Relaxed structures: Sr2RhCdN

A uniaxial stress strained Sr2RhCdN along [001]. Positive strain is tensile. Indices refer to the conventional cell of the ordered crystal (P4/mmm). The atoms and the rest of the lattice relaxed, so that the only stress is the imposed one.

Sr2RhCdN (P4/mmm), relaxed in r2SCAN (VASP):
{"group": "P4/mmm", "cell": {"a": 5.468, "c": 3.826}, "sites": [["Cd", "1c", 0.5, 0.5, 0], ["N", "1b", 0, 0, 0.5], ["Rh", "1a", 0, 0, 0], ["Sr", "2e", 0, 0.5, 0.5]]}

Sr2RhCdN (P4/mmm), relaxed in LDA (SIESTA):
{"group": "P4/mmm", "cell": {"a": 5.305, "c": 3.797}, "sites": [["Cd", "1c", 0.5, 0.5, 0], ["N", "1b", 0, 0, 0.5], ["Rh", "1a", 0, 0, 0], ["Sr", "2e", 0, 0.5, 0.5]]}

Sr2RhCdN (P4/mmm), -2% uniaxial strain along [001], relaxed in r2SCAN (VASP):
{"group": "P4/mmm", "cell": {"a": 5.505, "c": 3.749}, "sites": [["Cd", "1c", 0.5, 0.5, 0], ["N", "1b", 0, 0, 0.5], ["Rh", "1a", 0, 0, 0], ["Sr", "2e", 0, 0.5, 0.5]]}

Sr2RhCdN (P4/mmm), -2% uniaxial strain along [001], relaxed in PBEsol (VASP):
{"group": "P4/mmm", "cell": {"a": 5.44, "c": 3.72}, "sites": [["Cd", "1c", 0.5, 0.5, 0], ["N", "1b", 0, 0, 0.5], ["Rh", "1a", 0, 0, 0], ["Sr", "2e", 0, 0.5, 0.5]]}

Sr2RhCdN (P4/mmm), -2% uniaxial strain along [001], relaxed in LDA (SIESTA):
{"group": "P4/mmm", "cell": {"a": 5.339, "c": 3.721}, "sites": [["Cd", "1c", 0.5, 0.5, 0], ["N", "1b", 0, 0, 0.5], ["Rh", "1a", 0, 0, 0], ["Sr", "2e", 0, 0.5, 0.5]]}

Sr2RhCdN (P4/mmm), -1% uniaxial strain along [001], relaxed in r2SCAN (VASP):
{"group": "P4/mmm", "cell": {"a": 5.485, "c": 3.787}, "sites": [["Cd", "1c", 0.5, 0.5, 0], ["N", "1b", 0, 0, 0.5], ["Rh", "1a", 0, 0, 0], ["Sr", "2e", 0, 0.5, 0.5]]}

Sr2RhCdN (P4/mmm), -1% uniaxial strain along [001], relaxed in PBEsol (VASP):
{"group": "P4/mmm", "cell": {"a": 5.42, "c": 3.758}, "sites": [["Cd", "1c", 0.5, 0.5, 0], ["N", "1b", 0, 0, 0.5], ["Rh", "1a", 0, 0, 0], ["Sr", "2e", 0, 0.5, 0.5]]}

Sr2RhCdN (P4/mmm), -1% uniaxial strain along [001], relaxed in LDA (SIESTA):
{"group": "P4/mmm", "cell": {"a": 5.322, "c": 3.759}, "sites": [["Cd", "1c", 0.5, 0.5, 0], ["N", "1b", 0, 0, 0.5], ["Rh", "1a", 0, 0, 0], ["Sr", "2e", 0, 0.5, 0.5]]}

Sr2RhCdN (P4/mmm), +1% uniaxial strain along [001], relaxed in r2SCAN (VASP):
{"group": "P4/mmm", "cell": {"a": 5.451, "c": 3.864}, "sites": [["Cd", "1c", 0.5, 0.5, 0], ["N", "1b", 0, 0, 0.5], ["Rh", "1a", 0, 0, 0], ["Sr", "2e", 0, 0.5, 0.5]]}

Sr2RhCdN (P4/mmm), +1% uniaxial strain along [001], relaxed in PBEsol (VASP):
{"group": "P4/mmm", "cell": {"a": 5.384, "c": 3.833}, "sites": [["Cd", "1c", 0.5, 0.5, 0], ["N", "1b", 0, 0, 0.5], ["Rh", "1a", 0, 0, 0], ["Sr", "2e", 0, 0.5, 0.5]]}

Sr2RhCdN (P4/mmm), +1% uniaxial strain along [001], relaxed in LDA (SIESTA):
{"group": "P4/mmm", "cell": {"a": 5.287, "c": 3.835}, "sites": [["Cd", "1c", 0.5, 0.5, 0], ["N", "1b", 0, 0, 0.5], ["Rh", "1a", 0, 0, 0], ["Sr", "2e", 0, 0.5, 0.5]]}

Sr2RhCdN (P4/mmm), +2% uniaxial strain along [001], relaxed in r2SCAN (VASP):
{"group": "P4/mmm", "cell": {"a": 5.434, "c": 3.902}, "sites": [["Cd", "1c", 0.5, 0.5, 0], ["N", "1b", 0, 0, 0.5], ["Rh", "1a", 0, 0, 0], ["Sr", "2e", 0, 0.5, 0.5]]}

Sr2RhCdN (P4/mmm), +2% uniaxial strain along [001], relaxed in PBEsol (VASP):
{"group": "P4/mmm", "cell": {"a": 5.368, "c": 3.871}, "sites": [["Cd", "1c", 0.5, 0.5, 0], ["N", "1b", 0, 0, 0.5], ["Rh", "1a", 0, 0, 0], ["Sr", "2e", 0, 0.5, 0.5]]}

Sr2RhCdN (P4/mmm), +2% uniaxial strain along [001], relaxed in LDA (SIESTA):
{"group": "P4/mmm", "cell": {"a": 5.27, "c": 3.873}, "sites": [["Cd", "1c", 0.5, 0.5, 0], ["N", "1b", 0, 0, 0.5], ["Rh", "1a", 0, 0, 0], ["Sr", "2e", 0, 0.5, 0.5]]}

Sr2RhCdN (P4/mmm), +2% uniaxial strain along [001], other dimensions held, relaxed in r2SCAN (VASP):
{"group": "P4/mmm", "cell": {"a": 5.468, "c": 3.902}, "sites": [["Cd", "1c", 0.5, 0.5, 0], ["N", "1b", 0, 0, 0.5], ["Rh", "1a", 0, 0, 0], ["Sr", "2e", 0, 0.5, 0.5]]}

Sr2RhCdN (P4/mmm), +2% uniaxial strain along [001], other dimensions held, relaxed in PBEsol (VASP):
{"group": "P4/mmm", "cell": {"a": 5.402, "c": 3.871}, "sites": [["Cd", "1c", 0.5, 0.5, 0], ["N", "1b", 0, 0, 0.5], ["Rh", "1a", 0, 0, 0], ["Sr", "2e", 0, 0.5, 0.5]]}

Sr2RhCdN (P4/mmm), +2% uniaxial strain along [001], other dimensions held, relaxed in LDA (SIESTA):
{"group": "P4/mmm", "cell": {"a": 5.305, "c": 3.873}, "sites": [["Cd", "1c", 0.5, 0.5, 0], ["N", "1b", 0, 0, 0.5], ["Rh", "1a", 0, 0, 0], ["Sr", "2e", 0, 0.5, 0.5]]}
